Mn2FeNi3 (P4/mmm)

The starting structure is that of NiMn (P4/mmm), with 1/3 of the Mn replaced by Fe in one ordered arrangement.

Structure relaxed by PBEsol in the program VASP. Also run on that structure: the hybrid HSE06 (our DFT code) and mBEEF (VASP).

Computing times, on virtual CPUs of a shared AMD EPYC server
Method | k-points | One run
PBEsol (VASP) | 16×16×4 | not given
mBEEF (VASP) | 16×16×4 | not given
r2SCAN (GPAW) | 16×16×4 | 44 min on 8 CPUs
HSE06 (our DFT code) | 13×13×3 | not given
RPA@PBEsol (VASP) | n/a | not given
PBEsol+DMFT (w2dynamics) | 22×22×6 | not given
One run is the wall time to compute the 6-atom cell from scratch, at fixed geometry with those k-points, plus any analysis of its bands, orbitals and charges, which differs between methods. The RPA's time for a cell covers about twenty starts of its program, on the primitive cell and several k-meshes, which count as one run. DMFT's k-points and times are for primitive cells, which can have fewer atoms, and one run covers its bands and all the iterations of its loop.

The formation energy's elemental references include antiferromagnetic fcc Mn. The anisotropy is the energy with the spins across an axis, as a mean over such directions, less that with them along it. Here that axis is the crystal's main axis of symmetry. It is the spin-orbit part alone, with no dipolar or shape energy, for a perfectly ordered crystal at 0 K, from the magnetic force theorem on a finer k-mesh than the one listed (in the first method, 26×26×6). In tests on 17 metals, PBEsol gave the measured sign for 16, but came within a factor of two for only 10. HSE06 tends to make a metal's bands too wide and its moments too large, so a GGA is often nearer to measurement. mBEEF is a meta-GGA that was fitted to molecules, solids and adsorption together. The spins were started parallel, and another order may lie lower.

The crystal is tetragonal (P4/mmm). Its primitive cell in POSCAR format:
Mn2FeNi3
1.0
2.4346 0 0
0 2.4346 0
0 0 10.6955
Mn Fe Ni
2 1 3
Direct
0 0 0.6662
0 0 0.3338
0 0 0
0.5 0.5 0.8315
0.5 0.5 0.1685
0.5 0.5 0.5

At 0 K, PBEsol in our DFT code finds no imaginary vibration at the zone centre. The RPA's numerical error is about 5 meV per atom in a crystal with a clear gap and 15 in one without (40 in a magnetic metal), or at times three times that, so it doesn't resolve smaller differences. Its formation energies count from magnetic elements whose own energies can be 0.1 to 0.2 eV per atom off. In RPA@PBEsol (VASP), at the PBEsol geometry and so with some strain energy, this crystal's formation energy from the elements is 0.021 eV/atom.

Property | Method and value
Formation energy (eV/atom) | PBEsol gives 0.010
Spin moment per atom (μB) | PBEsol gives 1.08, HSE06 gives 2.05, mBEEF gives 1.93
Volume per atom (Å³) | PBEsol gives 10.57
Magnetocrystalline anisotropy (positive for an easy axis), in meV/atom | PBEsol gives 0.017

It has no band gap in PBEsol, and the states at the Fermi level are mainly Mn d and Ni d. It has none in HSE06 either. The force field MEAM disagrees on the volume per atom, giving 11.63 Å³. r2SCAN in our DFT code has no result, as it relaxes the parent to another structure. The machine-learned potential PET-OMat-S has no result, as it relaxes the parent to another structure. Dynamical mean-field theory (PBEsol+DMFT in w2dynamics; U = 6.6 eV and J = 0.82 eV on Fe d; U = 6 eV and J = 0.76 eV on Mn d; U = 8.5 eV and J = 0.93 eV on Ni d) describes the paramagnet at 600 K. Such results depend on U and J. The paramagnet is a bad metal, in which d electrons of Mn and Fe scatter too strongly to form quasiparticles, so it has no mass enhancement. It has unscreened d moments of up to 2.3 μB.